Computed properties of Mn3AgZn4 (Cmmm)

This crystal was built from Mn3CuZn4 (Cmmm; itself made from MnZn by substitution) by replacing Cu by Ag.

PBEsol: plane-wave DFT (Quantum ESPRESSO), gave the structure
SevenNet-l3i5: machine-learned potential, relaxed for itself
LDA: plane-wave DFT (VASP), at the PBEsol geometry

Computing times, on virtual CPUs of a shared server
Method | k-points | One run
PBEsol (Quantum ESPRESSO) | 7×7×10 | 3 min on 16 CPUs
LDA (VASP) | 7×7×10 | not given
SevenNet-l3i5 | n/a | under 1 s on 1 CPU
One run is the wall time to compute the 8-atom cell from scratch, at fixed geometry with those k-points, plus any analysis of its bands, orbitals and charges, which differs between methods.

The density of states is a broadened average over interpolated bands, and can be 20% or more from the value at the Fermi level itself. The formation energy's elemental references include antiferromagnetic fcc Mn. The spins were started parallel, and another order may lie lower.

The crystal is orthorhombic (Cmmm). Its primitive cell in JSON:
{"lattice_angstrom": [[-3.913, 0.0, 3.5878], [3.913, 0.0, 3.5878], [0.0, 3.8303, 0.0]], "species": ["Mn", "Mn", "Mn", "Ag", "Zn", "Zn", "Zn", "Zn"], "fractional": [[0.2595, 0.7405, 0.5], [0.5, 0.5, 0.0], [0.7405, 0.2595, 0.5], [0.0, 0.0, 0.0], [0.0, 0.5, 0.0], [0.2548, 0.2548, 0.5], [0.5, 0.0, 0.0], [0.7452, 0.7452, 0.5]]}

Property | PBEsol | SevenNet-l3i5 | LDA
Formation energy (eV/atom) | 0.088 | 0.050 | n/a
Spin moment per atom (μB) | 1.10 | n/a | 1.02
Volume per atom (Å³) | 13.44 | 14.36 | n/a
Bulk modulus (GPa) | n/a | 90 | n/a
Density of states at E_F (states/eV per atom) | 0.65 | n/a | 0.73

It has no band gap in PBEsol, and the states at the Fermi level are mainly Mn d.

At 0 K, SevenNet-l3i5 finds no imaginary vibration in a supercell of 64 atoms. In PBEsol it is unstable against its elements.